Computed properties of WSnPtS6 (Cm)

WSnPtS6 was derived from TaSnPtS6 (Cm; itself made from SnS2 by substitution) by replacing Ta by W.

Our DFT code relaxed the cell in r2SCAN+rVV10, with our DFT code's soft PAW datasets, plane waves to 500 eV, Gaussian smearing of 0.1 eV. A copy was also relaxed with rVV10 (our DFT code) and BEEF-vdW (VASP).

Computing times, on virtual CPUs of a shared Intel Xeon server
Method | k-points | One run
r2SCAN+rVV10 (our DFT code) | 9×6×9 | 3.6 min on 2 CPUs
rVV10 (our DFT code) | 9×6×9 | 3.9 min on 1 CPU
BEEF-vdW (VASP) | 9×6×9 | not given
r2SCAN (VASP) | 9×6×9 | not given
HSE06 (our DFT code) | 9×6×9 | 2.6 min on 12 CPUs
One run is the wall time to compute the 9-atom cell from scratch, at fixed geometry with those k-points, plus any analysis of its bands, orbitals and charges, which differs between methods.

A machine-learned potential finds that this structure, once disturbed, distorts and gains at least 19 meV per atom. The formation energy's elemental references include the S8 molecule. BEEF-vdW is a GGA with nonlocal correlation for dispersion forces, fitted with surface chemistry in mind. The density of states is a broadened average over interpolated bands, and can be 20% or more from the value at the Fermi level itself.

Formation energy (eV/atom): r2SCAN+rVV10 gives −0.505, rVV10 gives −0.469, BEEF-vdW gives −0.376
Volume per atom (Å³): r2SCAN+rVV10 gives 20.68, rVV10 gives 21.39, BEEF-vdW gives 23.16
Bulk modulus (GPa): rVV10 gives 36
Density of states at E_F (states/eV per atom): r2SCAN+rVV10 gives 0.30, rVV10 gives 0.31, BEEF-vdW gives 0.32
Shear modulus (GPa): rVV10 gives 22

It has no band gap in r2SCAN+rVV10, and the states at the Fermi level are mainly W d and S p. With 12×8×12 k-points in place of 9×6×9, r2SCAN+rVV10 gives a density of states at E_F of 0.26 states/eV per atom.

At 0 K, r2SCAN+rVV10 finds no imaginary vibration at the zone centre.

The crystal is monoclinic (Cm). Its primitive cell in POSCAR format:
WSnPtS6
1.0
0 3.4953 0
-0.1021 0 5.6152
9.487 -1.7477 -0.1594
S Sn W Pt
6 1 1 1
Direct
0.4562 0.2314 0.9123
0.8962 0.7517 0.7925
0.767 0.2696 0.5341
0.2142 0.7761 0.4284
0.1097 0.2241 0.2193
0.5609 0.7486 0.1217
0.3302 0.0286 0.6604
0.0005 0.9627 0.001
0.6651 0.0071 0.3303